Relaxed structures: MgGa2Te4

In MgGa2Te4, every Mg atom was replaced by Ca, Cu or Cd. Each began in the structure of MgGa2Te4, and the atoms and the lattice relaxed within its symmetry.

MgGa2Te4 (P-42m), relaxed in r2SCAN (VASP):
{"group": "P-42m", "cell": {"a": 5.991, "c": 6.332}, "sites": [["Ga", "2f", 0, 0.5, 0.5], ["Mg", "1a", 0, 0, 0], ["Te", "4n", 0.2705, 0.2705, 0.2484]]}

MgGa2Te4 (P-42m), relaxed in PBEsol (VASP):
{"group": "P-42m", "cell": {"a": 5.958, "c": 6.197}, "sites": [["Ga", "2f", 0, 0.5, 0.5], ["Mg", "1a", 0, 0, 0], ["Te", "4n", 0.2758, 0.2758, 0.2424]]}

CaGa2Te4 (P-42m), unstable to distortion according to a learned potential, relaxed in PBEsol (VASP):
{"group": "P-42m", "cell": {"a": 5.936, "c": 7.122}, "sites": [["Ca", "1a", 0, 0, 0], ["Ga", "2f", 0, 0.5, 0.5], ["Te", "4n", 0.2728, 0.2728, 0.2767]]}

CuGa2Te4 (P-42m), relaxed in PBEsol (VASP):
{"group": "P-42m", "cell": {"a": 5.698, "c": 6.12}, "sites": [["Cu", "1a", 0, 0, 0], ["Ga", "2f", 0, 0.5, 0.5], ["Te", "4n", 0.2655, 0.2655, 0.2261]]}

CdGa2Te4 (P-42m), relaxed in r2SCAN (VASP):
{"group": "P-42m", "cell": {"a": 6.004, "c": 6.366}, "sites": [["Cd", "1a", 0, 0, 0], ["Ga", "2f", 0, 0.5, 0.5], ["Te", "4n", 0.2737, 0.2737, 0.2503]]}

CdGa2Te4 (P-42m), relaxed in PBEsol (VASP):
{"group": "P-42m", "cell": {"a": 5.959, "c": 6.211}, "sites": [["Cd", "1a", 0, 0, 0], ["Ga", "2f", 0, 0.5, 0.5], ["Te", "4n", 0.278, 0.278, 0.243]]}

CdGa2Te4 (P-42m), held on the lattice of MgGa2Te4, relaxed in r2SCAN (VASP):
{"group": "P-42m", "cell": {"a": 5.991, "c": 6.335}, "sites": [["Cd", "1a", 0, 0, 0], ["Ga", "2f", 0, 0.5, 0.5], ["Te", "4n", 0.2743, 0.2743, 0.2493]]}

CdGa2Te4 (P-42m), held on the lattice of MgGa2Te4, relaxed in PBEsol (VASP):
{"group": "P-42m", "cell": {"a": 5.957, "c": 6.204}, "sites": [["Cd", "1a", 0, 0, 0], ["Ga", "2f", 0, 0.5, 0.5], ["Te", "4n", 0.2782, 0.2782, 0.2427]]}
